In2Ga2NSb3 (R-3m)

This crystal was built from In2Ga2PSb3 (R-3m; itself made from InSb by substitution) by replacing P by N.

How was it computed?
The DFT code relaxed the cell in r2SCAN, with the DFT code's soft PAW datasets, plane waves to 500 eV, Gaussian smearing of 0.1 eV. A copy was also relaxed with the hybrid HSE06 and PBEsol.

Computing times, on virtual CPUs of a shared AMD EPYC server
Method | k-points | One run
r2SCAN | 10×10×10 | 2.3 min on 1 CPU
PBEsol | 10×10×10 | 88 s on 1 CPU
r2SCAN+D3(BJ)-ATM | 10×10×10 | 71 s on 1 CPU
HSE06 | 8×8×8 | 64 s on 12 CPUs
HSE12s | 8×8×8 | 65 s on 12 CPUs
One run is the wall time to compute the 8-atom cell from scratch, at fixed geometry with those k-points, plus any analysis of its bands, orbitals and charges, which differs between methods.

A machine-learned potential finds that this structure, once disturbed, distorts and gains at least 92 meV per atom. r2SCAN: This metal's shear constants change too much with the k-mesh or smearing to give. HSE06 tends to make a metal's bands too wide and its moments too large, so a GGA is often nearer to measurement. The density of states is a broadened average over interpolated bands, and can be 20% or more from the value at the Fermi level itself.

Where are the atoms?
data_In2Ga2NSb3
_symmetry_space_group_name_H-M 'R-3m'
_symmetry_Int_Tables_number 166
_cell_length_a 3.792
_cell_length_b 3.792
_cell_length_c 41.831
_cell_angle_alpha 90
_cell_angle_beta 90
_cell_angle_gamma 120
loop_
_atom_site_label
_atom_site_fract_x
_atom_site_fract_y
_atom_site_fract_z
N1 0 0 0
Ga1 0 0 0.1227
In1 0 0 0.3625
Sb1 0 0 0.2511
Sb2 0 0 0.5

What does the calculation predict?
Property | r2SCAN | HSE06 | PBEsol
Formation energy (eV/atom) | 0.220 | 0.289 | 0.197
Volume per atom (Å³) | 21.70 | 21.61 | 21.28
Bulk modulus (GPa) | 71 | n/a | 71
Density of states at E_F (states/eV per atom) | 0.39 | 0.40 | 0.42

It has no band gap in r2SCAN. It has none in HSE06 or HSE12s either. With 14×14×14 k-points in place of 10×10×10, r2SCAN gives a density of states at E_F of 0.44 states/eV per atom.

What is known of its stability?
At 0 K, the machine-learned potential SevenNet-0 finds almost no stiffness against one strain. In r2SCAN it is unstable against its elements.